Re5S6Se4 (Cm)

This crystal was modelled from Mo5S6Se4 (Cm; itself made from MoS2 by substitution) by replacing Mo by Re.

Structure relaxed by r2SCAN+D3(BJ) in our DFT code. Also run on that structure: the hybrid HSE06+D3(BJ) (our DFT code). Relaxed separately: rVV10 (our DFT code).

Computing times, on virtual CPUs of a shared AMD EPYC server
Method | k-points | One run
r2SCAN+D3(BJ) (our DFT code) | 9×9×9 | 3.4 min on 8 CPUs
r2SCAN+D3(BJ) (VASP) | 9×9×9 | not given
rVV10 (our DFT code) | 9×9×9 | 6.4 min on 4 CPUs
MGGAC (VASP) | 9×9×9 | not given
HSE06+D3(BJ) (our DFT code) | 9×9×9 | 5.5 min on 16 CPUs
One run is the wall time to compute the 15-atom cell from scratch, at fixed geometry with those k-points, plus any analysis of its bands, orbitals and charges, which differs between methods.

A machine-learned potential finds that this structure, once disturbed, distorts and gains at least 6 meV per atom. The formation energy's elemental references include the S8 molecule. HSE06+D3(BJ) tends to make a metal's bands too wide and its moments too large, so a GGA is often nearer to measurement. The density of states is a broadened average over interpolated bands, and can be 20% or more from the value at the Fermi level itself.

Formation energy (eV/atom): r2SCAN+D3(BJ) gives −0.388, rVV10 gives −0.291
Volume per atom (Å³): r2SCAN+D3(BJ) gives 18.91, rVV10 gives 19.62
Density of states within 0.4 eV of E_F (states/eV per atom): r2SCAN+D3(BJ) gives 0.34, HSE06+D3(BJ) gives 0.22, rVV10 gives 0.43

It has no band gap in r2SCAN+D3(BJ), and the states at the Fermi level are mainly Re d. It has none in HSE06+D3(BJ) either.

data_Re5S6Se4
_symmetry_space_group_name_H-M 'Cm'
_symmetry_Int_Tables_number 8
_cell_length_a 12.836
_cell_length_b 3.114
_cell_length_c 14.764
_cell_angle_alpha 90
_cell_angle_beta 106.03
_cell_angle_gamma 90
loop_
_atom_site_label
_atom_site_fract_x
_atom_site_fract_y
_atom_site_fract_z
S1 0.1844 0 0.1162
S2 0.9459 0 0.1549
S3 0.763 0 0.3065
S4 0.5614 0 0.3413
S5 0.15 0 0.5477
S6 0.5829 0 0.9283
Se1 0.3994 0 0.5051
Se2 0.9736 0 0.715
Se3 0.7565 0 0.7443
Se4 0.3415 0 0.9638
Re1 0.0036 0 0.0135
Re2 0.5897 0 0.1836
Re3 0.2062 0 0.4089
Re4 0.7938 0 0.5804
Re5 0.4102 0 0.8244